Relaxed structures: Ge8SSe2Te5

One point defect at a time was put into Ge8SSe2Te5: Te-on-Se antisite (3-fold site); S-on-Se antisite (6-fold site); Se-on-Te antisite (site 5 of 5). The perfect cell has 32 atoms. Its lattice was held, and the atoms relaxed.

Ge8SSe2Te5 (Pm), relaxed in HSE06:
{"group": "Pm", "cell": {"a": 9.963, "b": 4.063, "c": 11.033, "beta": 110.82}, "sites": [["Ge", "1a", 0.0247, 0, 0.0214], ["Ge", "1a", 0.227, 0, 0.7483], ["Ge", "1a", 0.5114, 0, 0.5142], ["Ge", "1a", 0.729, 0, 0.2486], ["Ge", "1b", 0.1276, 0.5, 0.3764], ["Ge", "1b", 0.3721, 0.5, 0.1451], ["Ge", "1b", 0.6212, 0.5, 0.8827], ["Ge", "1b", 0.8911, 0.5, 0.6418], ["S", "1b", 0.118, 0.5, 0.8161], ["Se", "1a", 0.2585, 0, 0.2315], ["Se", "1b", 0.6151, 0.5, 0.3304], ["Te", "1a", 0.4859, 0, 0.9708], ["Te", "1a", 0.7614, 0, 0.7369], ["Te", "1a", 0.993, 0, 0.4637], ["Te", "1b", 0.38, 0.5, 0.603], ["Te", "1b", 0.8839, 0.5, 0.1011]]}

Ge8SSe2Te5 (Pm), relaxed in PBEsol:
{"group": "Pm", "cell": {"a": 9.909, "b": 4.059, "c": 10.351, "beta": 109.6}, "sites": [["Ge", "1a", 0.1314, 0, 0.3682], ["Ge", "1a", 0.3774, 0, 0.1418], ["Ge", "1a", 0.6235, 0, 0.8764], ["Ge", "1a", 0.8967, 0, 0.6402], ["Ge", "1b", 0.0201, 0.5, 0.0059], ["Ge", "1b", 0.2275, 0.5, 0.7534], ["Ge", "1b", 0.5029, 0.5, 0.4995], ["Ge", "1b", 0.733, 0.5, 0.2499], ["S", "1a", 0.1186, 0, 0.8343], ["Se", "1a", 0.6187, 0, 0.3437], ["Se", "1b", 0.2538, 0.5, 0.2305], ["Te", "1a", 0.3757, 0, 0.6066], ["Te", "1a", 0.8815, 0, 0.1013], ["Te", "1b", 0.4881, 0.5, 0.978], ["Te", "1b", 0.7541, 0.5, 0.7334], ["Te", "1b", 0.997, 0.5, 0.4688]]}

A neutral Te-on-Se antisite (3-fold site) in Ge8SSe2Te5 (Pm), 32-atom cell, relaxed in HSE06:
32
Lattice="0 -8.1257 0 9.963 0 -0.0711 -3.8486 4.0629 10.3401" pbc="T T T"
Ge 0.168 -4.07 0.183
Ge 0.168 0.007 0.183
Te 8.444 -2.031 0.946
Te 8.419 -6.094 0.973
Ge 3.064 -6.094 1.41
Ge 3.163 -2.031 1.448
Se 1.671 -4.054 2.338
Se 1.671 -0.009 2.338
Ge 6.374 -3.983 2.516
Ge 6.374 -0.08 2.516
Se 4.869 -2.031 3.371
Te 4.83 -6.094 3.506
Ge -0.175 -6.094 3.871
Ge -0.153 -2.031 3.9
Te 8.129 -4.056 4.725
Te 8.129 -0.007 4.725
Ge 3.08 -4.052 5.299
Ge 3.08 -0.011 5.299
Te 1.45 2.031 6.21
Te 1.409 -2.031 6.252
Ge 6.41 -2.031 6.556
Ge 6.424 2.031 6.587
Te 4.744 -4.066 7.54
Te 4.744 0.004 7.54
Ge -0.615 -4.06 7.749
Ge -0.615 -0.003 7.749
S -1.982 -2.031 8.43
S -1.961 2.031 8.471
Ge 2.793 -2.031 9.095
Ge 2.794 2.031 9.077
Te 1.112 -4.061 10.013
Te 1.112 -0.002 10.013

A neutral Te-on-Se antisite (3-fold site) in Ge8SSe2Te5 (Pm), 32-atom cell, relaxed in PBEsol:
32
Lattice="0 -8.1184 0 9.9077 0 0.1411 -3.6114 4.0592 9.7002" pbc="T T T"
Ge 0.198 -4.072 0.041
Ge 0.198 0.013 0.041
Te 8.372 -6.089 1.102
Te 8.412 -2.03 1.071
Ge 3.141 -6.089 1.344
Ge 3.229 -2.03 1.419
Se 1.676 -4.058 2.256
Se 1.676 -0.002 2.256
Ge 6.43 -3.966 2.502
Ge 6.43 -0.093 2.502
Se 4.889 -2.03 3.422
Te 4.889 -6.089 3.5
Ge -0.027 -6.089 3.579
Ge -0.024 -2.03 3.6
Te 8.197 -4.056 4.691
Te 8.197 -0.003 4.691
Ge 3.139 -4.039 4.948
Ge 3.139 -0.021 4.948
Te 1.512 2.03 5.947
Te 1.472 -2.03 5.984
Ge 6.57 -2.03 6.324
Ge 6.572 2.03 6.346
Te 4.817 -4.058 7.211
Te 4.817 -0.001 7.211
Ge -0.465 -4.064 7.356
Ge -0.465 0.004 7.356
S -1.856 -2.03 8.106
S -1.83 2.03 8.135
Ge 3.01 -2.03 8.599
Ge 3.016 2.03 8.583
Te 1.311 -4.061 9.564
Te 1.311 0.002 9.564

A neutral Te-on-Se antisite (3-fold site) in Ge8SSe2Te5 (Pm), 32-atom cell, relaxed in r2SCAN:
32
Lattice="0 -8.1326 0 9.968 0 -0.1286 -3.909 4.0663 10.5074" pbc="T T T"
Ge 0.165 -4.069 0.212
Ge 0.165 0.003 0.212
Te 8.428 -6.099 0.939
Te 8.445 -2.033 0.913
Ge 3.039 -6.099 1.416
Ge 3.14 -2.033 1.449
Se 1.667 -4.053 2.352
Se 1.667 -0.013 2.352
Ge 6.351 -3.989 2.517
Ge 6.351 -0.077 2.517
Se 4.853 -2.033 3.356
Te 4.805 -6.099 3.504
Ge -0.215 -6.099 3.948
Ge -0.187 -2.033 3.978
Te 8.098 -4.057 4.734
Te 8.098 -0.009 4.734
Ge 3.056 -4.059 5.388
Ge 3.056 -0.007 5.388
Te 1.388 -2.033 6.327
Te 1.424 2.033 6.284
Ge 6.366 -2.033 6.616
Ge 6.386 2.033 6.652
Te 4.721 -4.07 7.624
Te 4.721 0.004 7.624
Ge -0.654 -4.059 7.857
Ge -0.654 -0.007 7.857
S -2.014 -2.033 8.525
S -1.993 2.033 8.569
Ge 2.738 -2.033 9.223
Ge 2.737 2.033 9.203
Te 1.053 -4.064 10.13
Te 1.053 -0.002 10.13

A neutral S-on-Se antisite (6-fold site) in Ge8SSe2Te5 (Pm), 32-atom cell, relaxed in HSE06:
32
Lattice="0 -8.1257 0 9.963 0 -0.0711 -3.8486 4.0629 10.3401" pbc="T T T"
Ge 0.178 -4.063 0.245
Ge 0.223 0 0.26
Te 8.437 -6.101 0.997
Te 8.437 -2.025 0.997
Ge 3.11 -6.157 1.47
Ge 3.11 -1.969 1.47
S 1.73 0 2.27
Se 1.674 -4.063 2.386
Ge 6.269 -4.063 2.499
Ge 6.308 0 2.522
Se 4.834 -6.109 3.362
Se 4.834 -2.017 3.362
Ge -0.169 -6.086 3.881
Ge -0.169 -2.04 3.881
Te 8.121 -4.063 4.707
Te 8.111 0 4.725
Ge 3.118 -4.063 5.299
Ge 3.114 0 5.292
Te 1.469 -2.036 6.229
Te 1.469 2.036 6.229
Ge 6.404 -2.03 6.566
Ge 6.404 2.03 6.566
Te 4.76 -4.063 7.575
Te 4.743 0 7.56
Ge -0.621 -4.063 7.716
Ge -0.623 0 7.719
S -1.969 -2.027 8.422
S -1.969 2.027 8.422
Ge 2.793 -2.031 9.094
Ge 2.793 2.031 9.094
Te 1.098 -4.063 10.007
Te 1.103 0 10.007

A neutral S-on-Se antisite (6-fold site) in Ge8SSe2Te5 (Pm), 32-atom cell, relaxed in PBEsol:
32
Lattice="0 -8.1184 0 9.9077 0 0.1411 -3.6114 4.0592 9.7002" pbc="T T T"
Ge 0.186 -4.059 0.076
Ge 0.242 0 0.129
Te 8.375 -6.092 1.112
Te 8.375 -2.026 1.112
Ge 3.177 -6.157 1.437
Ge 3.177 -1.961 1.437
S 1.704 0 2.206
Se 1.674 -4.059 2.267
Ge 6.341 -4.059 2.517
Ge 6.365 0 2.53
Se 4.873 -6.1 3.413
Se 4.873 -2.018 3.413
Ge -0.012 -6.087 3.579
Ge -0.012 -2.032 3.579
Te 8.207 -4.059 4.67
Te 8.197 0 4.682
Ge 3.194 -4.059 4.934
Ge 3.183 0 4.914
Te 1.537 -2.032 5.942
Te 1.537 2.032 5.942
Ge 6.569 -2.031 6.334
Ge 6.569 2.031 6.334
Te 4.833 -4.059 7.233
Te 4.813 0 7.207
Ge -0.466 -4.059 7.333
Ge -0.467 0 7.34
S -1.84 -2.027 8.105
S -1.84 2.027 8.105
Ge 3.003 -2.019 8.598
Ge 3.003 2.019 8.598
Te 1.3 -4.059 9.557
Te 1.285 0 9.569

A neutral S-on-Se antisite (6-fold site) in Ge8SSe2Te5 (Pm), 32-atom cell, relaxed in r2SCAN:
32
Lattice="0 -8.1326 0 9.968 0 -0.1286 -3.909 4.0663 10.5074" pbc="T T T"
Ge 0.183 -4.066 0.277
Ge 0.232 0 0.29
Te 8.451 -6.108 0.962
Te 8.451 -2.025 0.962
Ge 3.085 -6.161 1.473
Ge 3.085 -1.972 1.473
S 1.733 0 2.29
Se 1.675 -4.066 2.408
Ge 6.249 -4.066 2.493
Ge 6.287 0 2.516
Se 4.818 -6.114 3.346
Se 4.818 -2.018 3.346
Ge -0.214 -6.09 3.958
Ge -0.214 -2.042 3.958
Te 8.082 -4.066 4.717
Te 8.074 0 4.734
Ge 3.093 -4.066 5.393
Ge 3.086 0 5.382
Te 1.442 -2.038 6.303
Te 1.442 2.038 6.303
Ge 6.357 -2.031 6.629
Ge 6.357 2.031 6.629
Te 4.717 0 7.645
Te 4.736 -4.066 7.662
Ge -0.661 -4.066 7.825
Ge -0.662 0 7.827
S -2.004 -2.028 8.519
S -2.004 2.028 8.519
Ge 2.737 -2.034 9.221
Ge 2.737 2.034 9.221
Te 1.039 -4.066 10.125
Te 1.046 0 10.122

A neutral Se-on-Te antisite (site 5 of 5) in Ge8SSe2Te5 (Pm), 32-atom cell, relaxed in HSE06:
32
Lattice="0 -8.1257 0 9.963 0 -0.0711 -3.8486 4.0629 10.3401" pbc="T T T"
Ge 0.149 -4.065 0.21
Ge 0.149 0.002 0.21
Te 8.426 -6.094 1.018
Te 8.391 -2.031 0.958
Ge 3.156 -6.094 1.468
Ge 3.154 -2.031 1.481
Se 1.678 -4.058 2.365
Se 1.678 -0.005 2.365
Ge 6.297 -4.057 2.538
Ge 6.297 -0.006 2.538
Se 4.848 -6.094 3.386
Se 4.842 -2.031 3.402
Ge -0.169 -2.031 3.905
Ge -0.087 -6.094 3.961
Te 8.129 -4.071 4.741
Te 8.129 0.008 4.741
Ge 3.043 -4.158 5.288
Ge 3.043 0.095 5.288
Se 1.509 2.031 6.122
Te 1.462 -2.031 6.208
Ge 6.395 -2.031 6.535
Ge 6.414 2.031 6.57
Te 4.736 -4.068 7.546
Te 4.736 0.005 7.546
Ge -0.6 -4.05 7.699
Ge -0.6 -0.012 7.699
S -1.948 -2.031 8.389
S -1.957 2.031 8.418
Ge 2.805 -2.031 9.116
Ge 2.794 2.031 9.073
Te 1.112 -4.059 10.022
Te 1.112 -0.004 10.022

A neutral Se-on-Te antisite (site 5 of 5) in Ge8SSe2Te5 (Pm), 32-atom cell, relaxed in PBEsol:
32
Lattice="0 -8.1184 0 9.9077 0 0.1411 -3.6114 4.0592 9.7002" pbc="T T T"
Ge 0.16 -4.053 0.063
Ge 0.16 -0.006 0.063
Te 8.329 -2.03 1.079
Te 8.384 -6.089 1.151
Ge 3.23 -6.089 1.422
Ge 3.229 -2.03 1.436
Se 1.676 -4.054 2.265
Se 1.676 -0.005 2.265
Ge 6.34 -4.046 2.543
Ge 6.34 -0.013 2.543
Se 4.872 -6.089 3.43
Se 4.863 -2.03 3.451
Ge -0.022 -2.03 3.598
Ge 0.059 -6.089 3.675
Te 8.196 -4.065 4.692
Te 8.196 0.006 4.692
Ge 3.113 -4.156 4.943
Ge 3.113 0.097 4.943
Te 1.534 -2.03 5.938
Se 1.582 2.03 5.871
Ge 6.569 -2.03 6.297
Ge 6.585 2.03 6.346
Te 4.819 -4.06 7.209
Te 4.819 0.001 7.209
Ge -0.445 -4.041 7.317
Ge -0.445 -0.018 7.317
S -1.81 -2.03 8.068
S -1.821 2.03 8.1
Ge 2.996 2.03 8.542
Ge 3.037 -2.03 8.616
Te 1.309 -4.056 9.559
Te 1.309 -0.003 9.559

A neutral Se-on-Te antisite (site 5 of 5) in Ge8SSe2Te5 (Pm), 32-atom cell, relaxed in r2SCAN:
32
Lattice="0 -8.1326 0 9.968 0 -0.1286 -3.909 4.0663 10.5074" pbc="T T T"
Ge 0.156 -4.07 0.239
Ge 0.156 0.003 0.239
Te 8.407 -2.033 0.921
Te 8.436 -6.099 0.975
Ge 3.135 -6.099 1.472
Ge 3.132 -2.033 1.485
Se 1.678 -4.062 2.377
Se 1.678 -0.005 2.377
Ge 6.28 -4.062 2.541
Ge 6.28 -0.004 2.541
Se 4.833 -6.099 3.376
Se 4.828 -2.033 3.392
Ge -0.127 -6.099 4.035
Ge -0.211 -2.033 3.984
Te 8.098 -4.076 4.753
Te 8.098 0.009 4.753
Ge 3.017 -4.161 5.372
Ge 3.017 0.095 5.372
Se 1.484 2.033 6.181
Te 1.433 -2.033 6.278
Ge 6.345 -2.033 6.602
Ge 6.369 2.033 6.633
Te 4.705 -4.074 7.623
Te 4.705 0.008 7.623
Ge -0.644 -4.052 7.817
Ge -0.644 -0.015 7.817
S -1.991 -2.033 8.496
S -1.993 2.033 8.52
Ge 2.746 -2.033 9.243
Ge 2.742 2.033 9.21
Te 1.054 -4.062 10.14
Te 1.054 -0.004 10.14
